Computed properties of AgGeBi (P3m1)

This crystal was modelled from AuSnAs (P3m1) by replacing Sn by Ge, then replacing As by Bi, then replacing Au by Ag.

How was it computed?
We optimised the atoms and lattice with plane-wave PBEsol in our DFT code, keeping the symmetry. For comparison we relaxed it with the hybrid HSE03+SOC (our DFT code) and the machine-learned potential PET-OMat-S.

Computing times, on virtual CPUs of a shared AMD EPYC server
Method | k-points | One run
PBEsol (our DFT code) | 11×11×9 | 37 s on 1 CPU
r2SCAN (our DFT code) | 11×11×9 | 28 s on 1 CPU
r2SCAN-L (VASP) | 11×11×9 | not given
HSE03+SOC (our DFT code) | 9×9×7 | 2.5 min on 12 CPUs
HSE06 (our DFT code) | 9×9×7 | 50 s on 4 CPUs
RPA@r2SCAN (VASP) | n/a | not given
PET-OMat-S | n/a | under 1 s on 1 CPU
One run is the wall time to compute the 3-atom cell from scratch, at fixed geometry with those k-points, plus any analysis of its bands, orbitals and charges, which differs between methods. The RPA's time for a cell covers about twenty starts of its program, on the primitive cell and several k-meshes, which count as one run.

A machine-learned potential finds that this structure, once disturbed, distorts and gains at least 52 meV per atom. PBEsol: This metal's shear constants change too much with the k-mesh or smearing to give. HSE03+SOC tends to make a metal's bands too wide and its moments too large, so a GGA is often nearer to measurement. HSE03 is the screened hybrid HSE with about the range that was first printed for it, which is shorter than HSE06's. The density of states is a broadened average over interpolated bands, and can be 20% or more from the value at the Fermi level itself. A review of the runs doubts the formation energy, density of states and volume per atom from r2SCAN (our DFT code) and r2SCAN-L (VASP), as the cell's symmetry or starting geometry may have kept it from a lower structure.

Where are the atoms?
The crystal is trigonal (P3m1). Its primitive cell in JSON:
{"lattice_angstrom": [[4.3943, 0.0, 0.0], [-2.1971, 3.8056, 0.0], [0.0, 0.0, 4.1081]], "species": ["Bi", "Ge", "Ag"], "fractional": [[0.6667, 0.3333, 0.7094], [0.3333, 0.6667, 0.2271], [0.0, 0.0, 0.1209]]}

What is known of its stability?
At 0 K, PET-OMat-S finds it unstable against strain. The hybrid HSE06 in our DFT code relaxes the crystal into a higher symmetry, or very nearly so. In PBEsol it is unstable against its elements. The RPA's numerical error is about 5 meV per atom in a crystal with a clear gap and 15 in one without, or at times three times that, so it doesn't resolve smaller differences. In RPA@r2SCAN (VASP), at the PBEsol geometry and so with some strain energy, this crystal's formation energy from the elements is 0.339 eV/atom.

What does the calculation predict?
Formation energy (eV/atom): PBEsol gives 0.210, PET-OMat-S gives 0.231
Volume per atom (Å³): PBEsol gives 22.90, HSE03+SOC gives 24.25, PET-OMat-S gives 24.23
Bulk modulus (GPa): PBEsol gives 68
Density of states at E_F (states/eV per atom): PBEsol gives 0.42, HSE03+SOC gives 0.34

It has no band gap in PBEsol, and the states at the Fermi level are mainly Bi p and Ge p. It has none in HSE03+SOC either.